Relaxed structures: In2GaAl3N6

In In2GaAl3N6, one Al atom in 9 (site 2 of 3) was replaced by Si, Ge or Hg. All runs used one cell of 36 atoms, in which the atoms and the lattice relaxed.

In2GaAl3N6 (P3m1), relaxed in r2SCAN (VASP):
{"group": "P3m1", "cell": {"a": 3.245, "c": 16.108}, "sites": [["Al", "1a", 0, 0, 0.4951], ["Al", "1b", "1/3", "2/3", 0.341], ["Al", "1b", "1/3", "2/3", 0.8376], ["Ga", "1a", 0, 0, 0.9948], ["In", "1c", "2/3", "1/3", 0.17], ["In", "1c", "2/3", "1/3", 0.6671], ["N", "1a", 0, 0, 0.1137], ["N", "1a", 0, 0, 0.6102], ["N", "1b", "1/3", "2/3", 0.4581], ["N", "1b", "1/3", "2/3", 0.9542], ["N", "1c", "2/3", "1/3", 0.3055], ["N", "1c", "2/3", "1/3", 0.8025]]}

Si substituting for Al (site 2 of 3) in In2GaAl3N6 (P3m1), 1 in 9, relaxed in PBE (VASP):
{"group": "P31m", "cell": {"a": 5.653, "c": 16.306}, "sites": [["Al", "2b", "1/3", "2/3", 0.4969], ["Al", "3c", 0, 0.6667, 0.8376], ["Al", "3c", 0, 0.6698, 0.3398], ["Ga", "1a", 0, 0, 0.9945], ["Ga", "2b", "1/3", "2/3", 0.9943], ["In", "3c", 0, 0.3314, 0.6676], ["In", "3c", 0, 0.3339, 0.1698], ["N", "1a", 0, 0, 0.1137], ["N", "1a", 0, 0, 0.6018], ["N", "2b", "1/3", "2/3", 0.1133], ["N", "2b", "1/3", "2/3", 0.6096], ["N", "3c", 0, 0.3325, 0.8022], ["N", "3c", 0, 0.3359, 0.3085], ["N", "3c", 0, 0.6666, 0.9536], ["N", "3c", 0, 0.6879, 0.4598], ["Si", "1a", 0, 0, 0.4956]]}

Si substituting for Al (site 2 of 3) in In2GaAl3N6 (P3m1), 1 in 9, relaxed in r2SCAN (VASP):
{"group": "P31m", "cell": {"a": 5.601, "c": 16.193}, "sites": [["Al", "2b", "1/3", "2/3", 0.4969], ["Al", "3c", 0, 0.6667, 0.8378], ["Al", "3c", 0, 0.6696, 0.3397], ["Ga", "1a", 0, 0, 0.9946], ["Ga", "2b", "1/3", "2/3", 0.9945], ["In", "3c", 0, 0.331, 0.6678], ["In", "3c", 0, 0.3338, 0.1698], ["N", "1a", 0, 0, 0.1135], ["N", "1a", 0, 0, 0.6015], ["N", "2b", "1/3", "2/3", 0.1132], ["N", "2b", "1/3", "2/3", 0.6094], ["N", "3c", 0, 0.3325, 0.8023], ["N", "3c", 0, 0.3358, 0.3083], ["N", "3c", 0, 0.6666, 0.9537], ["N", "3c", 0, 0.6875, 0.4596], ["Si", "1a", 0, 0, 0.4955]]}

Ge substituting for Al (site 2 of 3) in In2GaAl3N6 (P3m1), 1 in 9, relaxed in PBE (VASP):
{"group": "P31m", "cell": {"a": 5.679, "c": 16.335}, "sites": [["Al", "2b", "1/3", "2/3", 0.4964], ["Al", "3c", 0, 0.6668, 0.8383], ["Al", "3c", 0, 0.6668, 0.3383], ["Ga", "1a", 0, 0, 0.9945], ["Ga", "2b", "1/3", "2/3", 0.9945], ["Ge", "1a", 0, 0, 0.4957], ["In", "3c", 0, 0.3335, 0.1689], ["In", "3c", 0, 0.3361, 0.6689], ["N", "1a", 0, 0, 0.1135], ["N", "1a", 0, 0, 0.6091], ["N", "2b", "1/3", "2/3", 0.1134], ["N", "2b", "1/3", "2/3", 0.6095], ["N", "3c", 0, 0.3331, 0.8034], ["N", "3c", 0, 0.3337, 0.307], ["N", "3c", 0, 0.6667, 0.9542], ["N", "3c", 0, 0.6679, 0.4576]]}

Hg substituting for Al (site 2 of 3) in In2GaAl3N6 (P3m1), 1 in 9, spin-polarized, relaxed in PBE (VASP):
{"group": "P31m", "cell": {"a": 5.721, "c": 16.377}, "sites": [["Al", "2b", "1/3", "2/3", 0.4935], ["Al", "3c", 0, 0.6621, 0.3386], ["Al", "3c", 0, 0.6671, 0.8393], ["Ga", "1a", 0, 0, 0.9945], ["Ga", "2b", "1/3", "2/3", 0.9947], ["Hg", "1a", 0, 0, 0.4908], ["In", "3c", 0, 0.3323, 0.1692], ["In", "3c", 0, 0.342, 0.6703], ["N", "1a", 0, 0, 0.1127], ["N", "1a", 0, 0, 0.6288], ["N", "2b", "1/3", "2/3", 0.1134], ["N", "2b", "1/3", "2/3", 0.6105], ["N", "3c", 0, 0.3296, 0.3023], ["N", "3c", 0, 0.336, 0.8059], ["N", "3c", 0, 0.6132, 0.452], ["N", "3c", 0, 0.6671, 0.9554]]}

Hg substituting for Al (site 2 of 3) in In2GaAl3N6 (P3m1), 1 in 9, spin-polarized, relaxed in r2SCAN (VASP):
{"group": "P31m", "cell": {"a": 5.671, "c": 16.251}, "sites": [["Al", "2b", "1/3", "2/3", 0.4938], ["Al", "3c", 0, 0.6619, 0.3384], ["Al", "3c", 0, 0.6672, 0.8395], ["Ga", "1a", 0, 0, 0.9945], ["Ga", "2b", "1/3", "2/3", 0.9946], ["Hg", "1a", 0, 0, 0.4919], ["In", "3c", 0, 0.3322, 0.1689], ["In", "3c", 0, 0.3426, 0.6704], ["N", "1a", 0, 0, 0.1125], ["N", "1a", 0, 0, 0.6295], ["N", "2b", "1/3", "2/3", 0.1132], ["N", "2b", "1/3", "2/3", 0.6104], ["N", "3c", 0, 0.3294, 0.3021], ["N", "3c", 0, 0.3361, 0.8058], ["N", "3c", 0, 0.6129, 0.4518], ["N", "3c", 0, 0.6671, 0.9555]]}
